Relaxed structures: Sr6GaN5

One point defect at a time was put into Sr6GaN5: Sr vacancy; H interstitial. The perfect cell has 24 atoms. Its lattice was held, and the atoms relaxed.

Sr6GaN5 (P63/mcm), relaxed in r2SCAN:
{"group": "P6_3/mcm", "cell": {"a": 6.671, "c": 12.989}, "sites": [["Ga", "2a", 0, 0, 0.25], ["N", "4d", "1/3", "2/3", 0], ["N", "6g", 0, 0.284, 0.25], ["Sr", "12k", 0, 0.4075, 0.6241]]}

A neutral Sr vacancy in Sr6GaN5 (P63/mcm), 24-atom cell, spin-polarized, relaxed in r2SCAN:
23
Lattice="6.6709 0 0 -3.3354 5.7772 0 0 0 12.9891" pbc="T T T"
Sr 1.185 2.315 1.558
Sr 4.521 3.462 1.558
Sr 3.82 0 2.022
N 5.674 1.71 3.104
N 2.339 4.067 3.104
Ga 6.473 0 3.329
N 1.69 0 3.35
Sr 1.534 2.273 4.759
Sr -1.801 3.504 4.759
N 3.359 2.142 6.612
N 0.024 3.635 6.612
Sr 2.794 0 8.004
Sr -1.21 2.317 8.172
Sr 2.126 3.46 8.172
N 4.871 0 9.593
Ga 0.107 0 9.716
N 1.043 1.639 9.682
N -2.292 4.138 9.682
Sr 2.771 0 11.429
Sr 5.279 2.345 11.427
Sr 1.944 3.433 11.427
N 3.251 1.938 12.948
N -0.085 3.839 12.948

A neutral Sr vacancy in Sr6GaN5 (P63/mcm), 24-atom cell, spin-polarized, relaxed in PBE:
23
Lattice="6.7097 0 0 -3.3549 5.8108 0 0 0 13.0692" pbc="T T T"
Sr 1.169 2.312 1.571
Sr 4.524 3.499 1.571
Sr 3.832 0 1.994
N 5.677 1.714 3.049
N 2.322 4.097 3.049
N 1.684 0 3.324
Ga 6.496 0 3.329
Sr 1.616 2.328 4.862
Sr -1.738 3.482 4.862
N 3.423 2.167 6.639
N 0.068 3.643 6.639
Sr 2.888 0 7.91
Sr -1.245 2.357 8.222
Sr 2.11 3.454 8.222
N 4.876 0 9.684
Ga 0.096 0 9.799
N 1.021 1.666 9.86
N -2.333 4.144 9.86
Sr 2.764 0 11.435
Sr 5.322 2.348 11.502
Sr 1.967 3.463 11.502
N 3.26 1.931 13.047
N -0.094 3.88 13.047
